Relaxed structures: Li2CuP

In Li2CuP, one Li atom in 16 was replaced by Mg, Cd or Pb. All runs used one cell of 32 atoms, in which the atoms and the lattice relaxed.

Li2CuP (P63/mmc), relaxed in r2SCAN (VASP):
{"group": "P6_3/mmc", "cell": {"a": 3.997, "c": 7.728}, "sites": [["Cu", "2b", 0, 0, 0.25], ["Li", "4f", "1/3", "2/3", 0.5847], ["P", "2c", "1/3", "2/3", 0.25]]}

Li2CuP (P63/mmc), relaxed in PBE (Quantum ESPRESSO):
{"group": "P6_3/mmc", "cell": {"a": 4.02, "c": 7.738}, "sites": [["Cu", "2b", 0, 0, 0.25], ["Li", "4f", "1/3", "2/3", 0.0839], ["P", "2d", "1/3", "2/3", 0.75]]}

Mg substituting for Li in Li2CuP (P63/mmc), 1 in 16, relaxed in r2SCAN (VASP):
{"group": "P3m1", "cell": {"a": 8.016, "c": 7.731}, "sites": [["Cu", "1c", "2/3", "1/3", 0.2375], ["Cu", "1c", "2/3", "1/3", 0.739], ["Cu", "3d", 0.1667, 0.3333, 0.2541], ["Cu", "3d", 0.1673, 0.3346, 0.7547], ["Li", "1a", 0, 0, 0.9264], ["Li", "1b", "1/3", "2/3", 0.0852], ["Li", "1b", "1/3", "2/3", 0.4137], ["Li", "3d", 0.009, 0.5045, 0.5842], ["Li", "3d", 0.3331, 0.1665, 0.0855], ["Li", "3d", 0.3556, 0.1778, 0.4121], ["Li", "3d", 0.5001, 0.0001, 0.9163], ["Mg", "1a", 0, 0, 0.5792], ["P", "1a", 0, 0, 0.2524], ["P", "1b", "1/3", "2/3", 0.7522], ["P", "3d", 0.0003, 0.5001, 0.2488], ["P", "3d", 0.3338, 0.1669, 0.7492]]}

Mg substituting for Li in Li2CuP (P63/mmc), 1 in 16, relaxed in PBE (Quantum ESPRESSO):
{"group": "P3m1", "cell": {"a": 8.075, "c": 7.745}, "sites": [["Cu", "1a", 0, 0, 0.2618], ["Cu", "1a", 0, 0, 0.7658], ["Cu", "3d", 0.0001, 0.5, 0.7461], ["Cu", "3d", 0.5009, 0.0017, 0.2433], ["Li", "1b", "1/3", "2/3", 0.074], ["Li", "1c", "2/3", "1/3", 0.5863], ["Li", "1c", "2/3", "1/3", 0.9168], ["Li", "3d", 0.1549, 0.3099, 0.587], ["Li", "3d", 0.1678, 0.3356, 0.9157], ["Li", "3d", 0.3306, 0.1653, 0.0812], ["Li", "3d", 0.3428, 0.1714, 0.4168], ["Mg", "1b", "1/3", "2/3", 0.4224], ["P", "1b", "1/3", "2/3", 0.7498], ["P", "1c", "2/3", "1/3", 0.2478], ["P", "3d", 0.1663, 0.3327, 0.2507], ["P", "3d", 0.3336, 0.1668, 0.751]]}

Cd substituting for Li in Li2CuP (P63/mmc), 1 in 16, relaxed in r2SCAN (VASP):
{"group": "P3m1", "cell": {"a": 8.033, "c": 7.779}, "sites": [["Cd", "1c", "2/3", "1/3", 0.5646], ["Cu", "1b", "1/3", "2/3", 0.2363], ["Cu", "1b", "1/3", "2/3", 0.7453], ["Cu", "3d", 0.332, 0.166, 0.7554], ["Cu", "3d", 0.3328, 0.1664, 0.2487], ["Li", "1a", 0, 0, 0.0852], ["Li", "1a", 0, 0, 0.4142], ["Li", "1c", "2/3", "1/3", 0.9144], ["Li", "3d", 0.0225, 0.5113, 0.4128], ["Li", "3d", 0.1634, 0.3268, 0.5875], ["Li", "3d", 0.1671, 0.3341, 0.9211], ["Li", "3d", 0.5, 0, 0.0853], ["P", "1a", 0, 0, 0.751], ["P", "1c", "2/3", "1/3", 0.2385], ["P", "3d", 0.0039, 0.502, 0.7551], ["P", "3d", 0.1665, 0.3331, 0.2511]]}

Cd substituting for Li in Li2CuP (P63/mmc), 1 in 16, relaxed in PBE (Quantum ESPRESSO):
{"group": "P3m1", "cell": {"a": 8.085, "c": 7.784}, "sites": [["Cd", "1a", 0, 0, 0.5626], ["Cu", "1c", "2/3", "1/3", 0.2323], ["Cu", "1c", "2/3", "1/3", 0.7421], ["Cu", "3d", 0.1669, 0.3338, 0.2503], ["Cu", "3d", 0.1674, 0.3348, 0.7567], ["Li", "1a", 0, 0, 0.9139], ["Li", "1b", "1/3", "2/3", 0.0836], ["Li", "1b", "1/3", "2/3", 0.4142], ["Li", "3d", 0.0092, 0.5046, 0.5866], ["Li", "3d", 0.331, 0.1655, 0.0851], ["Li", "3d", 0.3587, 0.1794, 0.4152], ["Li", "3d", 0.5009, 0.0019, 0.921], ["P", "1a", 0, 0, 0.2358], ["P", "1b", "1/3", "2/3", 0.7508], ["P", "3d", 0.0002, 0.5001, 0.2512], ["P", "3d", 0.3374, 0.1687, 0.7554]]}

Pb substituting for Li in Li2CuP (P63/mmc), 1 in 16, relaxed in r2SCAN (VASP):
{"group": "P3m1", "cell": {"a": 8.041, "c": 8.066}, "sites": [["Cu", "1c", "2/3", "1/3", 0.2225], ["Cu", "1c", "2/3", "1/3", 0.7658], ["Cu", "3d", 0.1651, 0.3302, 0.2455], ["Cu", "3d", 0.1675, 0.335, 0.7634], ["Li", "1a", 0, 0, 0.8959], ["Li", "1b", "1/3", "2/3", 0.0898], ["Li", "1b", "1/3", "2/3", 0.4123], ["Li", "3d", 0.0062, 0.5031, 0.5987], ["Li", "3d", 0.3279, 0.1639, 0.083], ["Li", "3d", 0.3721, 0.186, 0.4084], ["Li", "3d", 0.5003, 0.0005, 0.9253], ["P", "1a", 0, 0, 0.194], ["P", "1b", "1/3", "2/3", 0.7573], ["P", "3d", 0.0007, 0.5004, 0.2526], ["P", "3d", 0.3425, 0.1712, 0.7627], ["Pb", "1a", 0, 0, 0.5437]]}

Pb substituting for Li in Li2CuP (P63/mmc), 1 in 16, relaxed in PBE (Quantum ESPRESSO):
{"group": "P3m1", "cell": {"a": 8.102, "c": 8.077}, "sites": [["Cu", "1c", "2/3", "1/3", 0.2179], ["Cu", "1c", "2/3", "1/3", 0.7669], ["Cu", "3d", 0.1652, 0.3303, 0.2467], ["Cu", "3d", 0.1678, 0.3356, 0.7643], ["Li", "1a", 0, 0, 0.8968], ["Li", "1b", "1/3", "2/3", 0.09], ["Li", "1b", "1/3", "2/3", 0.4138], ["Li", "3d", 0.0067, 0.5034, 0.5976], ["Li", "3d", 0.3271, 0.1635, 0.0811], ["Li", "3d", 0.3755, 0.1877, 0.4099], ["Li", "3d", 0.5006, 0.0012, 0.9262], ["P", "1a", 0, 0, 0.1933], ["P", "1b", "1/3", "2/3", 0.7577], ["P", "3d", 0.0006, 0.5003, 0.2532], ["P", "3d", 0.3422, 0.1711, 0.7614], ["Pb", "1a", 0, 0, 0.5419]]}
